Crystal record: Mo12NiSi3 (Pmmm)

The starting structure is Materials Project mp-1219305.

VASP relaxed the atoms and the lattice in PBE, with PBE PAW potentials (Si, Ni_pv, Mo_pv), a 520 eV cutoff, Gaussian smearing of 0.1 eV and 6×6×3 k-points along the computed cell's own vectors. The spins are collinear and spin–orbit coupling is left out, so no moment has an orbital part. An atom's moment is the part within a sphere round it, so the atoms' moments needn't add up to the cell's.

Computing times, on virtual CPUs of a shared Intel Xeon server
Method | k-points | Work | Runs | Total CPU time
PBE (VASP) | 6×6×3 | 1 cell of 16 atoms, relaxed | 3 | 1.7 h
A total includes any relaxation, mostly from another method's geometry, and further runs for band edges, spin states, other properties or references, whose cells and meshes can differ.

The PBE formation energy is against the pure elements, each relaxed by the same method, and has no fitted corrections. In a test on known compounds, such values lay typically 0.05 eV per atom from measured enthalpies, and over 0.18 in one case of ten. It doesn't show whether the crystal is stable against other compounds.

The crystal is orthorhombic (Pmmm). Its 16-atom cell in extended XYZ format, in Å:
16
Lattice="4.901 0 0 0 4.8995 0 0 0 9.806" pbc="T T T"
Si 2.45 2.45 0
Si 0 0 2.454
Si 0 0 7.352
Ni 2.45 2.45 4.903
Mo 2.45 0 6.135
Mo 2.45 0 1.226
Mo 3.679 2.45 2.462
Mo 3.679 2.45 7.344
Mo 0 3.685 4.903
Mo 0 3.671 0
Mo 2.45 0 3.671
Mo 2.45 0 8.58
Mo 1.222 2.45 2.462
Mo 1.222 2.45 7.344
Mo 0 1.215 4.903
Mo 0 1.229 0

Spin moments in μB, in the same order of atoms:
PBE: 0.00 0.00 0.00 0.00 0.00 0.00 0.00 0.00 0.00 0.00 0.00 0.00 0.00 0.00 0.00 0.00

Property | Method and value
Net spin moment of the 16-atom cell | PBE gives 0.00 μB
Formation energy | PBE gives −0.237 eV/atom
Volume | PBE gives 14.72 Å³ per atom

In PBE the state given has no atom with a moment of 0.1 μB or more, and no gap or one of under 0.1 eV. Its spins started with sizes of 1.5 μB on Ni. The crystal was relaxed from a start with parallel spins. No antiparallel start was tried, and one might keep its moments. The relaxation kept the symmetry of the atoms and their starting spins. Any distortions of under 0.02 Å were then averaged out.